Relaxed structures: WMoSeTe3

Biaxial strain was applied to WMoSeTe3 in the (0001) plane. Positive strain is tensile. The atoms and the rest of the lattice relaxed, so that the only stress is the imposed one.

WMoSeTe3 (P3m1), -0.75% biaxial strain in the (0001) plane, relaxed in rev-vdW-DF2 (VASP):
{"group": "P3m1", "cell": {"a": 3.451, "c": 13.858}, "sites": [["Mo", "1c", "2/3", "1/3", 0.2393], ["Se", "1a", 0, 0, 0.123], ["Te", "1a", 0, 0, 0.3736], ["Te", "1c", "2/3", "1/3", 0.6207], ["Te", "1c", "2/3", "1/3", 0.8887], ["W", "1a", 0, 0, 0.7546]]}

WMoSeTe3 (P3m1), -1.5% biaxial strain in the (0001) plane, relaxed in rev-vdW-DF2 (VASP):
{"group": "P3m1", "cell": {"a": 3.425, "c": 13.909}, "sites": [["Mo", "1c", "2/3", "1/3", 0.2393], ["Se", "1a", 0, 0, 0.1228], ["Te", "1a", 0, 0, 0.3739], ["Te", "1c", "2/3", "1/3", 0.6204], ["Te", "1c", "2/3", "1/3", 0.889], ["W", "1a", 0, 0, 0.7546]]}

WMoSeTe3 (P3m1), -2.25% biaxial strain in the (0001) plane, relaxed in rev-vdW-DF2 (VASP):
{"group": "P3m1", "cell": {"a": 3.399, "c": 13.964}, "sites": [["Mo", "1c", "2/3", "1/3", 0.2393], ["Se", "1a", 0, 0, 0.1226], ["Te", "1a", 0, 0, 0.3741], ["Te", "1c", "2/3", "1/3", 0.6201], ["Te", "1c", "2/3", "1/3", 0.8893], ["W", "1a", 0, 0, 0.7546]]}

WMoSeTe3 (P3m1), -2.25% biaxial strain in the (0001) plane, other dimensions held, relaxed in rev-vdW-DF2 (VASP):
{"group": "P3m1", "cell": {"a": 3.399, "c": 13.809}, "sites": [["Mo", "1c", "2/3", "1/3", 0.2393], ["Se", "1a", 0, 0, 0.1215], ["Te", "1a", 0, 0, 0.3754], ["Te", "1c", "2/3", "1/3", 0.6187], ["Te", "1c", "2/3", "1/3", 0.8906], ["W", "1a", 0, 0, 0.7545]]}
